Relaxed structures: Pb2ZrTiO6

Biaxial strain was applied to Pb2ZrTiO6 in the (010) plane. Positive strain is tensile. Indices refer to the conventional cell of the ordered crystal (Pmm2). On the tetragonal axes of the simpler crystal in which Ti and Zr aren't told apart, (010) is of the type {100}. The atoms and the rest of the lattice relaxed, so that the only stress is the imposed one.

Pb2ZrTiO6 (Pmm2), +0.75% biaxial strain in the (010) plane, relaxed in PBEsol:
{"group": "Pmm2", "cell": {"a": 4.037, "b": 7.891, "c": 4.306}, "sites": [["O", "1a", 0, 0, 0.5635], ["O", "1b", 0, 0.5, 0.5769], ["O", "1c", 0.5, 0, 0.0701], ["O", "1d", 0.5, 0.5, 0.0329], ["O", "2h", 0.5, 0.2382, 0.5755], ["Pb", "2g", 0, 0.2411, 0.927], ["Ti", "1c", 0.5, 0, 0.4769], ["Zr", "1d", 0.5, 0.5, 0.4886]]}

Pb2ZrTiO6 (Pmm2), +2.25% biaxial strain in the (010) plane, relaxed in PBEsol:
{"group": "Pmm2", "cell": {"a": 4.098, "b": 7.811, "c": 4.37}, "sites": [["O", "1a", 0, 0, 0.5632], ["O", "1b", 0, 0.5, 0.572], ["O", "1c", 0.5, 0, 0.0764], ["O", "1d", 0.5, 0.5, 0.0374], ["O", "2h", 0.5, 0.2382, 0.5817], ["Pb", "2g", 0, 0.2415, 0.9206], ["Ti", "1c", 0.5, 0, 0.4752], ["Zr", "1d", 0.5, 0.5, 0.4853]]}

Pb2ZrTiO6 (Pmm2), +2.25% biaxial strain in the (010) plane, other dimensions held, relaxed in PBEsol:
{"group": "Pmm2", "cell": {"a": 4.098, "b": 7.932, "c": 4.37}, "sites": [["O", "1a", 0, 0, 0.5664], ["O", "1b", 0, 0.5, 0.5744], ["O", "1c", 0.5, 0, 0.0789], ["O", "1d", 0.5, 0.5, 0.0397], ["O", "2h", 0.5, 0.2383, 0.5782], ["Pb", "2g", 0, 0.2414, 0.917], ["Ti", "1c", 0.5, 0, 0.4769], ["Zr", "1d", 0.5, 0.5, 0.4874]]}
